SbGa5N5As (P3m1)

SbGa5N5As was built from InGa5N5As (P3m1; itself made from GaN by substitution) by replacing In by Sb.

VASP relaxed the cell in r2SCAN+rVV10, with PBE PAW potentials (N, Ga_d, As, Sb), a 520 eV cutoff, Gaussian smearing of 0.1 eV. A copy was also relaxed with rev-vdW-DF2 (VASP).

Computing times, on virtual CPUs of a shared AMD EPYC server
Method | k-points | One run
r2SCAN+rVV10 (VASP) | 11×11×2 | 3.7 min on 6 CPUs
rev-vdW-DF2 (VASP) | 11×11×2 | 2.4 min on 4 CPUs
r2SCAN (VASP) | 11×11×2 | 14 min on 2 CPUs
HSE06 (VASP) | 10×10×2 | 43 min on 16 CPUs
One run is the wall time to compute the 12-atom cell from scratch, at fixed geometry with those k-points, plus any analysis of its bands, orbitals and charges, which differs between methods. HSE06 (VASP) takes its exact exchange from every second k-point along each axis.

A machine-learned potential finds that this structure, once disturbed, distorts and gains at least 23 meV per atom. The density of states is a broadened average over interpolated bands, and can be 20% or more from the value at the Fermi level itself.

Property | r2SCAN+rVV10 | rev-vdW-DF2
Formation energy (eV/atom) | −0.507 | −0.411
Volume per atom (Å³) | 13.54 | 13.78
Density of states within 0.4 eV of E_F (states/eV per atom) | 0.07 | 0.08

It has no band gap in r2SCAN+rVV10, and the states at the Fermi level are mainly As p and Sb p. It has none in HSE06 either.

The crystal is trigonal, P3m1 (No. 156), with a = 3.174 Å, c = 18.624 Å. Its sites are N 1b (1/3, 2/3, 0.2662), 1a (0, 0, 0.1266), 1a (0, 0, 0.4058), 1b (1/3, 2/3, 0.9871), 1a (0, 0, 0.8476); Ga 1b (1/3, 2/3, 0.1621), 1a (0, 0, 0.3018), 1b (1/3, 2/3, 0.4424), 1b (1/3, 2/3, 0.8829), 1a (0, 0, 0.0225); As 1b (1/3, 2/3, 0.5750); Sb 1a (0, 0, 0.7300).